Computed properties of Ta4W4Nb3MoP12 (P3m1)

This crystal was modelled from TaWMoP3 (P3m1; itself made from MoP by substitution) by replacing 75% of the Mo by Nb in an ordered pattern.

Method
Structure relaxed by r2SCAN in our DFT code. Relaxed separately: the machine-learned potential PET-MAD-S 1.6.

Computing times, on virtual CPUs of a shared Intel Xeon (Granite Rapids) server
Method | k-points | One run
r2SCAN (our DFT code) | 5×5×3 | 3.2 min on 2 CPUs
r2SCAN (GPAW) | 5×5×3 | not given
r2SCAN+D3(BJ)-ATM (our DFT code) | 5×5×3 | 2.4 min on 1 CPU
PET-MAD-S 1.6 | n/a | under 1 s on 1 CPU
One run is the wall time to compute the 24-atom cell from scratch, at fixed geometry with those k-points, plus any analysis of its bands, orbitals and charges, which differs between methods.

The density of states is a broadened average over interpolated bands, and can be 20% or more from the value at the Fermi level itself. The formation energy's elemental references include orthorhombic P.

Structure
The crystal is trigonal, P3m1 (No. 156), with a = 6.572 Å, c = 9.778 Å. Its sites are P 3d (0.3331, 0.1666, 0.827), 1b (1/3, 2/3, 0.827), 3d (0.3360, 0.1680, 0.504), 1b (1/3, 2/3, 0.506), 3d (0.3361, 0.1680, 0.168), 1b (1/3, 2/3, 0.167); Nb 3d (0.1666, 0.3332, 0.336); Mo 1c (2/3, 1/3, 0.337); Ta 3d (0.1668, 0.3335, 0.998), 1c (2/3, 1/3, 0.997); W 3d (0.1664, 0.3328, 0.666), 1c (2/3, 1/3, 0.666).

Properties
Property | r2SCAN | PET-MAD-S 1.6
Formation energy (eV/atom) | −0.816 | −0.802
Volume per atom (Å³) | 15.24 | 15.25
Bulk modulus (GPa) | n/a | 194
Density of states within 0.4 eV of E_F (states/eV per atom) | 0.34 | n/a

It has no band gap in r2SCAN, and the states at the Fermi level are mainly W d, Ta d and Nb d.

Stability
At 0 K, PET-MAD-S 1.6 finds no imaginary vibration at the zone centre.